Relaxed structures: Zr3NbS8

One point defect at a time was put into Zr3NbS8: S vacancy (next to 3 Zr); S vacancy (next to 1 Nb and 2 Zr); S interstitial. The perfect cell has 24 atoms. Its lattice was held, and the atoms relaxed.

Zr3NbS8 (R-3m), relaxed in rVV10:
{"group": "R-3m", "cell": {"a": 7.261, "c": 17.828}, "sites": [["Nb", "3a", 0, 0, 0], ["S", "6c", 0, 0, 0.2496], ["S", "18h", 0.0092, 0.5046, 0.7496], ["Zr", "9e", 0, 0.5, 0]]}

A neutral S vacancy (next to 3 Zr) in Zr3NbS8 (R-3m), 24-atom cell, relaxed in rVV10:
{"group": "R3m", "cell": {"a": 7.261, "c": 35.657}, "sites": [["Nb", "3a", 0, 0, 0.4996], ["Nb", "3a", 0, 0, 0.9985], ["S", "3a", 0, 0, 0.1245], ["S", "3a", 0, 0, 0.6241], ["S", "3a", 0, 0, 0.875], ["S", "9b", 0.0057, 0.5028, 0.6262], ["S", "9b", 0.0099, 0.5049, 0.1247], ["S", "9b", 0.1698, 0.3396, 0.7086], ["S", "9b", 0.1712, 0.3424, 0.208], ["Zr", "9b", 0.1669, 0.3337, 0.8332], ["Zr", "9b", 0.1704, 0.3408, 0.3336]]}

A neutral S vacancy (next to 1 Nb and 2 Zr) in Zr3NbS8 (R-3m), 24-atom cell, relaxed in rVV10 (doubtful: the cell, or its vacuum, may be too small for this result):
23
Lattice="-6.2884 -3.6307 -0.0505 -6.2884 3.6307 -0.0505 2.1916 3.6307 -11.8683" pbc="T T T"
Zr -0.985 1.819 -11.885
Zr 2.154 3.631 -11.852
Zr -0.985 5.442 -11.885
S -5.151 1.865 -10.445
S -8.335 3.631 -10.449
S -2.104 3.631 -10.422
S -5.151 5.396 -10.445
S -7.233 1.836 -7.544
S -0.945 1.794 -7.494
S -4.193 3.631 -7.446
Zr -2.081 3.631 -6.073
Nb -7.905 3.631 -5.988
Zr -5.328 1.973 -5.817
Zr -5.328 5.288 -5.817
S -9.342 1.969 -4.763
S -3.053 1.662 -4.712
S -6.265 0 -4.543
S -6.207 3.631 -4.194
S -8.353 0 -1.553
S -5.278 -1.764 -1.519
S -2.119 0 -1.501
S -5.278 1.764 -1.519
Nb -6.316 0 -0.078

A neutral S interstitial in Zr3NbS8 (R-3m), 24-atom cell, relaxed in rVV10:
25
Lattice="-6.2884 -3.6307 -0.0505 -6.2884 3.6307 -0.0505 2.1916 3.6307 -11.8683" pbc="T T T"
Zr -4.012 0.163 -11.908
Zr -7.153 1.974 -11.909
Zr -0.867 1.986 -11.865
S -5.029 2.048 -10.458
S -8.212 3.8 -10.448
S -1.995 3.795 -10.4
S -5.036 5.545 -10.449
S -5.457 0.313 -7.857
S -3.558 -0.505 -7.659
S -4.188 3.523 -7.325
S -1.263 1.686 -7.203
S -7.536 1.927 -7.213
Zr -5.277 -1.672 -6.154
Zr -5.349 1.878 -5.811
Zr -8.487 -0.018 -5.721
Nb -1.981 -0.015 -5.536
S -6.294 -0.063 -4.401
S -9.585 1.865 -4.397
S -3.269 1.728 -4.312
S -6.287 3.729 -4.311
S -5.166 -1.614 -1.516
S -8.249 0.162 -1.54
S -2.007 0.161 -1.481
S -5.166 1.935 -1.512
Nb -6.201 0.161 -0.099
